Relaxed structures: Mo4Cr

In Mo4Cr, a fraction x of the Cr atoms was replaced by W. Every composition used one cell of 10 atoms with 2 of these sites, and the atoms and the lattice relaxed.

Mo4Cr (P-1), relaxed in r2SCAN:
{"group": "P-1", "cell": {"a": 3.104, "b": 5.128, "c": 5.131, "alpha": 84.81, "beta": 72.46, "gamma": 72.48}, "sites": [["Cr", "1a", 0, 0, 0], ["Mo", "2i", 0.2041, 0.3957, 0.196], ["Mo", "2i", 0.4002, 0.8039, 0.3958]]}

Mo4Cr (P-1), relaxed in PBEsol:
{"group": "P-1", "cell": {"a": 3.084, "b": 5.095, "c": 5.098, "alpha": 84.74, "beta": 72.42, "gamma": 72.44}, "sites": [["Cr", "1a", 0, 0, 0], ["Mo", "2i", 0.2036, 0.1964, 0.3959], ["Mo", "2i", 0.4002, 0.3958, 0.8037]]}

Mo8CrW (P-1), relaxed in PBEsol:
{"group": "P-1", "cell": {"a": 5.146, "b": 5.151, "c": 6.222, "alpha": 72.4, "beta": 72.52, "gamma": 84.82}, "sites": [["Cr", "1b", 0, 0, 0.5], ["Mo", "2i", 0.1975, 0.6005, 0.3026], ["Mo", "2i", 0.1988, 0.6022, 0.7974], ["Mo", "2i", 0.3979, 0.1979, 0.1034], ["Mo", "2i", 0.3993, 0.1983, 0.5985], ["W", "1a", 0, 0, 0]]}

Mo8CrW (P-1), relaxed in HSEsol:
{"group": "P-1", "cell": {"a": 5.12, "b": 5.128, "c": 6.195, "alpha": 72.5, "beta": 72.59, "gamma": 84.81}, "sites": [["Cr", "1b", 0, 0, 0.5], ["Mo", "2i", 0.1971, 0.3977, 0.1042], ["Mo", "2i", 0.1982, 0.3991, 0.5982], ["Mo", "2i", 0.3974, 0.8014, 0.2032], ["Mo", "2i", 0.3995, 0.8033, 0.6966], ["W", "1a", 0, 0, 0]]}

Mo8CrW (P-1), relaxed in HSE06:
{"group": "P-1", "cell": {"a": 5.149, "b": 5.16, "c": 6.233, "alpha": 72.5, "beta": 72.62, "gamma": 84.79}, "sites": [["Cr", "1b", 0, 0, 0.5], ["Mo", "2i", 0.197, 0.3977, 0.1042], ["Mo", "2i", 0.1982, 0.3991, 0.5982], ["Mo", "2i", 0.3975, 0.8015, 0.2031], ["Mo", "2i", 0.3995, 0.8034, 0.6967], ["W", "1a", 0, 0, 0]]}

Mo4W (P-1), relaxed in r2SCAN:
{"group": "P-1", "cell": {"a": 3.157, "b": 5.225, "c": 5.229, "alpha": 84.8, "beta": 72.43, "gamma": 72.5}, "sites": [["Mo", "2i", 0.2001, 0.4005, 0.1997], ["Mo", "2i", 0.3996, 0.8003, 0.4004], ["W", "1a", 0, 0, 0]]}

Mo4W (P-1), relaxed in PBEsol:
{"group": "P-1", "cell": {"a": 3.139, "b": 5.192, "c": 5.196, "alpha": 84.77, "beta": 72.43, "gamma": 72.49}, "sites": [["Mo", "2i", 0.2, 0.1999, 0.4003], ["Mo", "2i", 0.4, 0.4004, 0.8001], ["W", "1a", 0, 0, 0]]}
